Relaxed structures: Ge5SSe4

In Ge5SSe4, every Ge atom was replaced by Cd, Sn or Pb. Each began in the structure of Ge5SSe4, and the atoms and the lattice relaxed within its symmetry.

Sn5SSe4 (R-3m), held on the lattice of Ge5SSe4, relaxed in PBEsol (VASP):
{"group": "R-3m", "cell": {"a": 3.901, "c": 47.768}, "sites": [["S", "3b", 0, 0, 0.5], ["Se", "6c", 0, 0, 0.1022], ["Se", "6c", 0, 0, 0.2993], ["Sn", "3a", 0, 0, 0], ["Sn", "6c", 0, 0, 0.1973], ["Sn", "6c", 0, 0, 0.4014]]}
